Relaxed structures: Si

Biaxial strain was applied to pure Si in the (001) plane. Positive strain is tensile. The atoms and the rest of the lattice relaxed, so that the only stress is the imposed one.

Si (Ia-3), relaxed in vdW-DF2 (VASP):
{"group": "Ia-3", "cell": {"a": 6.823}, "sites": [["Si", "16c", 0.1511, 0.1511, 0.1511]]}

Si (Ia-3), relaxed in B1WC (VASP):
{"group": "Ia-3", "cell": {"a": 6.59}, "sites": [["Si", "16c", 0.1485, 0.1485, 0.1485]]}

Si (Ia-3), -0.8% biaxial strain in the (001) plane, relaxed in r2SCAN (VASP):
{"group": "Ibca", "cell": {"a": 6.591, "b": 6.591, "c": 6.665}, "sites": [["Si", "16f", 0.1494, 0.149, 0.149]]}

Si (Ia-3), -0.8% biaxial strain in the (001) plane, relaxed in PBEsol (Quantum ESPRESSO) (doubtful: the k-mesh, or the interpolation on it, may be too coarse):
{"group": "Ibca", "cell": {"a": 6.545, "b": 6.545, "c": 6.627}, "sites": [["Si", "16f", 0.1475, 0.1469, 0.1467]]}

Si (Ia-3), -0.8% biaxial strain in the (001) plane, relaxed in WC (GPAW):
{"group": "Ibca", "cell": {"a": 6.559, "b": 6.559, "c": 6.645}, "sites": [["Si", "16f", 0.1479, 0.1473, 0.3529]]}

Si (Ia-3), -0.8% biaxial strain in the (001) plane, relaxed in vdW-DF2 (VASP):
{"group": "Ibca", "cell": {"a": 6.768, "b": 6.768, "c": 6.837}, "sites": [["Si", "16f", 0.151, 0.1507, 0.1507]]}

Si (Ia-3), -0.8% biaxial strain in the (001) plane, relaxed in SCAN (VASP):
{"group": "Ibca", "cell": {"a": 6.574, "b": 6.574, "c": 6.648}, "sites": [["Si", "16f", 0.1493, 0.1488, 0.1488]]}

Si (Ia-3), -0.8% biaxial strain in the (001) plane, relaxed in B1WC (VASP):
{"group": "Ibca", "cell": {"a": 6.536, "b": 6.536, "c": 6.617}, "sites": [["Si", "16f", 0.1486, 0.148, 0.3521]]}

Si (Ia-3), -0.8% biaxial strain in the (001) plane, relaxed in HSE06 (VASP):
{"group": "Ibca", "cell": {"a": 6.563, "b": 6.563, "c": 6.642}, "sites": [["Si", "16f", 0.1491, 0.1486, 0.1485]]}

Si (Ia-3), -1.6% biaxial strain in the (001) plane, relaxed in r2SCAN (VASP):
{"group": "Ibca", "cell": {"a": 6.538, "b": 6.538, "c": 6.688}, "sites": [["Si", "16f", 0.1495, 0.1485, 0.1485]]}

Si (Ia-3), -1.6% biaxial strain in the (001) plane, relaxed in PBEsol (Quantum ESPRESSO) (doubtful: the k-mesh, or the interpolation on it, may be too coarse):
{"group": "Ibca", "cell": {"a": 6.493, "b": 6.493, "c": 6.664}, "sites": [["Si", "16f", 0.1479, 0.1465, 0.1462]]}

Si (Ia-3), -1.6% biaxial strain in the (001) plane, relaxed in WC (GPAW):
{"group": "Ibca", "cell": {"a": 6.506, "b": 6.506, "c": 6.68}, "sites": [["Si", "16f", 0.1482, 0.1468, 0.1465]]}

Si (Ia-3), -1.6% biaxial strain in the (001) plane, relaxed in vdW-DF2 (VASP):
{"group": "Ibca", "cell": {"a": 6.713, "b": 6.713, "c": 6.852}, "sites": [["Si", "16f", 0.1509, 0.1503, 0.1503]]}

Si (Ia-3), -1.6% biaxial strain in the (001) plane, relaxed in SCAN (VASP):
{"group": "Ibca", "cell": {"a": 6.521, "b": 6.521, "c": 6.671}, "sites": [["Si", "16f", 0.1494, 0.1484, 0.1483]]}

Si (Ia-3), -1.6% biaxial strain in the (001) plane, relaxed in B1WC (VASP):
{"group": "Ibca", "cell": {"a": 6.483, "b": 6.483, "c": 6.643}, "sites": [["Si", "16f", 0.1487, 0.1475, 0.1474]]}

Si (Ia-3), -1.6% biaxial strain in the (001) plane, relaxed in HSE06 (VASP):
{"group": "Ibca", "cell": {"a": 6.51, "b": 6.51, "c": 6.665}, "sites": [["Si", "16f", 0.1492, 0.148, 0.148]]}

Si (Ia-3), -2.4% biaxial strain in the (001) plane, relaxed in r2SCAN (VASP) (doubtful: the k-mesh, or the interpolation on it, may be too coarse):
{"group": "Ibca", "cell": {"a": 6.485, "b": 6.485, "c": 6.715}, "sites": [["Si", "16f", 0.1495, 0.1479, 0.1477]]}

Si (Ia-3), -2.4% biaxial strain in the (001) plane, relaxed in PBEsol (Quantum ESPRESSO) (doubtful: the k-mesh, or the interpolation on it, may be too coarse):
{"group": "Ibca", "cell": {"a": 6.44, "b": 6.44, "c": 6.696}, "sites": [["Si", "16f", 0.1482, 0.146, 0.1458]]}

Si (Ia-3), -2.4% biaxial strain in the (001) plane, relaxed in WC (GPAW):
{"group": "Ibca", "cell": {"a": 6.453, "b": 6.453, "c": 6.709}, "sites": [["Si", "16f", 0.1484, 0.1463, 0.354]]}

Si (Ia-3), -2.4% biaxial strain in the (001) plane, relaxed in vdW-DF2 (VASP):
{"group": "Ibca", "cell": {"a": 6.659, "b": 6.659, "c": 6.868}, "sites": [["Si", "16f", 0.1509, 0.15, 0.1499]]}

Si (Ia-3), -2.4% biaxial strain in the (001) plane, relaxed in SCAN (VASP) (doubtful: the k-mesh, or the interpolation on it, may be too coarse):
{"group": "Ibca", "cell": {"a": 6.468, "b": 6.468, "c": 6.698}, "sites": [["Si", "16f", 0.1494, 0.1478, 0.3525]]}

Si (Ia-3), -2.4% biaxial strain in the (001) plane, relaxed in B1WC (VASP):
{"group": "Ibca", "cell": {"a": 6.43, "b": 6.43, "c": 6.67}, "sites": [["Si", "16f", 0.1489, 0.1469, 0.147]]}

Si (Ia-3), -2.4% biaxial strain in the (001) plane, relaxed in HSE06 (VASP):
{"group": "Ibca", "cell": {"a": 6.457, "b": 6.457, "c": 6.691}, "sites": [["Si", "16f", 0.1494, 0.1475, 0.1475]]}

Si (Ia-3), -2.4% biaxial strain in the (001) plane, other dimensions held, relaxed in r2SCAN (VASP) (doubtful: the k-mesh, or the interpolation on it, may be too coarse):
{"group": "Ibca", "cell": {"a": 6.485, "b": 6.485, "c": 6.644}, "sites": [["Si", "16f", 0.1489, 0.1479, 0.1476]]}

Si (Ia-3), -2.4% biaxial strain in the (001) plane, other dimensions held, relaxed in PBEsol (Quantum ESPRESSO) (doubtful: the k-mesh, or the interpolation on it, may be too coarse):
{"group": "Ibca", "cell": {"a": 6.44, "b": 6.44, "c": 6.598}, "sites": [["Si", "16f", 0.1469, 0.1454, 0.1454]]}

Si (Ia-3), -2.4% biaxial strain in the (001) plane, other dimensions held, relaxed in WC (GPAW):
{"group": "Ibca", "cell": {"a": 6.453, "b": 6.453, "c": 6.612}, "sites": [["Si", "16f", 0.1472, 0.1458, 0.1457]]}

Si (Ia-3), -2.4% biaxial strain in the (001) plane, other dimensions held, relaxed in vdW-DF2 (VASP):
{"group": "Ibca", "cell": {"a": 6.659, "b": 6.659, "c": 6.823}, "sites": [["Si", "16f", 0.1507, 0.1499, 0.1498]]}

Si (Ia-3), -2.4% biaxial strain in the (001) plane, other dimensions held, relaxed in SCAN (VASP) (doubtful: the k-mesh, or the interpolation on it, may be too coarse):
{"group": "Ibca", "cell": {"a": 6.468, "b": 6.468, "c": 6.627}, "sites": [["Si", "16f", 0.1488, 0.1477, 0.1474]]}

Si (Ia-3), -2.4% biaxial strain in the (001) plane, other dimensions held, relaxed in B1WC (VASP):
{"group": "Ibca", "cell": {"a": 6.43, "b": 6.43, "c": 6.588}, "sites": [["Si", "16f", 0.1482, 0.1469, 0.1469]]}

Si (Ia-3), -2.4% biaxial strain in the (001) plane, other dimensions held, relaxed in HSE06 (VASP):
{"group": "Ibca", "cell": {"a": 6.457, "b": 6.457, "c": 6.616}, "sites": [["Si", "16f", 0.1487, 0.1475, 0.1474]]}
